Trigonal SrSb2Fe2O7 from first principles

The starting structure is that of BaSb2Al2O7 (R32), with Al replaced by Fe, and Ba replaced by Sr.

VASP relaxed the atoms and the lattice in PBE+U, with PBE PAW potentials (O, Fe_pv, Sr_sv, Sb), a 520 eV cutoff, Gaussian smearing of 0.05 eV, U = 5.3 eV on Fe d and 4×4×3 k-points along the computed cell's own vectors. r2SCAN was run once at that geometry, with no U, from the same starting spins. The spins are collinear and spin–orbit coupling is left out, so no moment has an orbital part. An atom's moment is the part within a sphere round it, so the atoms' moments needn't add up to the cell's. In a test, such moments on V to Ni lay typically 0.2 to 0.4 μB from measured ordered moments. In a test, a search of spin orders like the one below ended with antiparallel spins for three in four known antiferromagnets, and with parallel ones for seven in eight ferromagnets.

Computing times, on virtual CPUs of a shared server
Method | k-points | Work | Runs | Total CPU time
PBE+U (VASP) | 4×4×3 | 1 cell of 24 atoms, relaxed | 8 | 5.3 h
r2SCAN (VASP) | 4×4×3 | 1 cell of 24 atoms, fixed geometry | 1 | 83 min
A total includes any relaxation, mostly from another method's geometry, and further runs for band edges, spin states, other properties or references, whose cells and meshes can differ.

The PBE+U formation energy is against the pure elements, each relaxed by the same method but with no U on Fe. It includes the fitted corrections of Wang et al. (2021) that the Materials Project uses: −0.687 eV for each O and −2.256 eV for each Fe. In a test on known compounds, such values lay typically 0.05 eV per atom from measured enthalpies, and over 0.18 in one case of ten. It doesn't show whether the crystal is stable against other compounds.

The crystal is trigonal (R32). Its 24-atom cell in POSCAR format:
SrSb2Fe2O7
1.0
-2.7809 -4.8167 0
0 3.2111 -8.0673
8.3427 -4.8167 0
O Fe Sr Sb
14 4 2 4
Direct
0.7793 0.3031 0.7238
0.3277 0.3031 0.5277
0.3477 0.3031 0.9
0.5446 0.6969 0.6
0.5246 0.6969 0.9723
0 0 0
0.9762 0.6969 0.7762
0.2793 0.3031 0.2238
0.8277 0.3031 0.0277
0.8477 0.3031 0.4
0.0446 0.6969 0.1
0.0246 0.6969 0.4723
0.5 0 0.5
0.4762 0.6969 0.2762
0.6138 0.2275 0.5379
0.8862 0.7725 0.9621
0.1138 0.2275 0.0379
0.3862 0.7725 0.4621
0.25 0.5 0.75
0.75 0.5 0.25
0.9129 0.8258 0.6376
0.5871 0.1742 0.8624
0.4129 0.8258 0.1376
0.0871 0.1742 0.3624

Spin moments in μB, in the same order of atoms:
PBE+U: 0.11 0.11 −0.11 −0.11 0.11 0.00 0.11 −0.11 −0.11 0.11 0.11 −0.11 0.00 −0.11 4.17 4.17 −4.17 −4.17 0.00 0.00 0.00 0.00 0.00 0.00
r2SCAN: 0.14 0.14 −0.15 −0.15 0.14 0.00 0.14 −0.14 −0.14 0.15 0.15 −0.14 0.00 −0.14 3.93 3.93 −3.93 −3.93 0.00 0.00 0.00 0.00 0.00 0.00

Property | Method and value
Net spin moment of the 24-atom cell | PBE+U gives 0.00 μB, r2SCAN gives 0.00 μB
Formation energy | PBE+U gives −2.006 eV/atom
Volume | PBE+U gives 18.01 Å³ per atom

In PBE+U the state given has antiparallel spins that cancel, and a gap at the computed k-points. Its spins started with sizes of 5 μB on Fe. The cell was doubled to hold this order. The crystal was first relaxed from a start with parallel spins, and two other patterns of signs were then tried at that geometry. The lower lay 119 meV per atom of Fe below the first state, so it was relaxed in its turn and is the one given. The first had parallel spins, with a net moment of 20.00 μB for this cell. An order that wasn't tried may lie lower. The relaxation kept the symmetry of the atoms and their starting spins. Any distortions of under 0.02 Å were then averaged out.